Relaxed structures: Cs2H2SSe

In Cs2H2SSe, a fraction x of the Cs atoms was replaced by K. Every composition used one cell of 12 atoms with 4 of these sites, and the atoms and the lattice relaxed.

Cs2H2SSe (P-1), relaxed in r2SCAN (VASP):
{"group": "P-1", "cell": {"a": 7.403, "b": 7.413, "c": 7.958, "alpha": 105.65, "beta": 106.56, "gamma": 97.15}, "sites": [["Cs", "2i", 0.1155, 0.3679, 0.2529], ["Cs", "2i", 0.3904, 0.1479, 0.7687], ["H", "2i", 0.067, 0.8169, 0.4038], ["H", "2i", 0.4325, 0.6987, 0.6165], ["S", "2i", 0.3785, 0.6332, 0.7404], ["Se", "2i", 0.1233, 0.8733, 0.2593]]}

Cs2H2SSe (P-1), relaxed in PBEsol (VASP):
{"group": "P-1", "cell": {"a": 7.26, "b": 7.286, "c": 7.796, "alpha": 104.02, "beta": 109.04, "gamma": 95.37}, "sites": [["Cs", "2i", 0.1208, 0.3584, 0.2514], ["Cs", "2i", 0.389, 0.1564, 0.7699], ["H", "2i", 0.0883, 0.8031, 0.4203], ["H", "2i", 0.3925, 0.7117, 0.598], ["S", "2i", 0.3725, 0.641, 0.7381], ["Se", "2i", 0.1273, 0.8651, 0.2652]]}

Cs2H2SSe (P-1), relaxed in MS-B86bl (VASP):
{"group": "P-1", "cell": {"a": 7.701, "b": 7.71, "c": 8.493, "alpha": 107.42, "beta": 107.65, "gamma": 96.31}, "sites": [["Cs", "2i", 0.1161, 0.3723, 0.2547], ["Cs", "2i", 0.3894, 0.1466, 0.769], ["H", "2i", 0.0681, 0.8237, 0.3876], ["H", "2i", 0.4355, 0.6935, 0.637], ["S", "2i", 0.3755, 0.6281, 0.7459], ["Se", "2i", 0.1231, 0.8756, 0.2528]]}

Cs3KH4S2Se2 (P1), relaxed in PBEsol (VASP):
12
Lattice="-4.7834 5.3669 0.0216 4.7533 5.3254 0.1643 3.3002 -0.2638 -6.8786" pbc="T T T"
Cs 3.252 5.131 -6.633
Cs 1.358 2.393 -3.566
Se -0.966 5.111 -3.504
Cs 1.381 7.758 -3.316
S 3.819 5.065 -3.056
H -2.032 5.055 -2.47
H 2.785 4.883 -2.196
H -1.529 8.113 -1.066
H -1.548 2.93 -1.025
Se 2.243 2.634 -0.004
S 2.239 8.116 0.08
K -0.041 10.614 0.112

Cs3KH4S2Se2 (P1), relaxed in MS-B86bl (VASP):
12
Lattice="-5.0987 5.7496 0.0088 4.9955 5.6367 -0.1182 3.7005 -0.106 -7.4289" pbc="T T T"
Cs 3.601 5.575 -7.321
Se -0.891 5.637 -3.997
Cs 1.541 2.708 -3.898
Cs 1.54 8.477 -3.799
S 4.151 5.541 -3.531
H -1.956 5.687 -2.975
H 3.023 5.546 -2.798
H -1.745 8.469 -1.107
H -1.74 2.794 -0.791
K 0.002 11.192 -0.256
Se 2.291 2.679 -0.09
S 2.165 8.623 -0.146

CsK3H4S2Se2 (P1), relaxed in PBEsol (VASP):
12
Lattice="-4.487 5.2153 -0.076 4.4479 5.162 -0.0058 3.1416 -0.0903 -6.6425" pbc="T T T"
K 3.083 5.073 -6.557
Se 5.221 2.4 -6.549
Cs 1.36 2.421 -3.57
K 1.316 7.735 -3.381
Se -0.778 5.087 -3.288
S 3.589 5.051 -3.28
H 2.442 5.047 -2.552
H -1.887 5.197 -2.303
H -1.36 2.637 -1.12
H -1.338 7.701 -1.015
S 2.03 7.747 -0.277
K 4.351 5.077 -0.073

CsK3H4S2Se2 (P1), relaxed in MS-B86bl (VASP):
12
Lattice="-4.8188 5.4866 -0.013 4.7379 5.3953 -0.0977 3.4786 -0.0907 -7.0345" pbc="T T T"
K 3.428 5.346 -6.978
Se 5.675 2.523 -6.931
Cs 1.474 2.58 -3.742
S 3.936 5.259 -3.567
K 1.391 8.147 -3.564
Se -0.822 5.389 -3.533
H 2.806 5.339 -2.84
H -1.933 5.437 -2.561
H -1.531 2.691 -0.995
H -1.568 8.073 -0.943
S 2.1 8.11 -0.327
K -0.125 10.751 -0.189

K2H2SSe (P-1), relaxed in PBEsol (VASP):
{"group": "P-1", "cell": {"a": 6.641, "b": 6.659, "c": 7.204, "alpha": 105.12, "beta": 106.31, "gamma": 101.1}, "sites": [["H", "2i", 0.0593, 0.8077, 0.4051], ["H", "2i", 0.4791, 0.7409, 0.6486], ["K", "2i", 0.1207, 0.3823, 0.2547], ["K", "2i", 0.3867, 0.1507, 0.773], ["S", "2i", 0.3706, 0.6293, 0.7419], ["Se", "2i", 0.1304, 0.8882, 0.2527]]}

K2H2SSe (P-1), relaxed in MS-B86bl (VASP):
{"group": "P-1", "cell": {"a": 6.974, "b": 6.986, "c": 7.64, "alpha": 106.81, "beta": 107.27, "gamma": 97.14}, "sites": [["H", "2i", 0.0662, 0.8183, 0.3984], ["H", "2i", 0.4474, 0.7045, 0.632], ["K", "2i", 0.1167, 0.3759, 0.2555], ["K", "2i", 0.3884, 0.1484, 0.7719], ["S", "2i", 0.3728, 0.6264, 0.7466], ["Se", "2i", 0.1253, 0.8796, 0.2486]]}
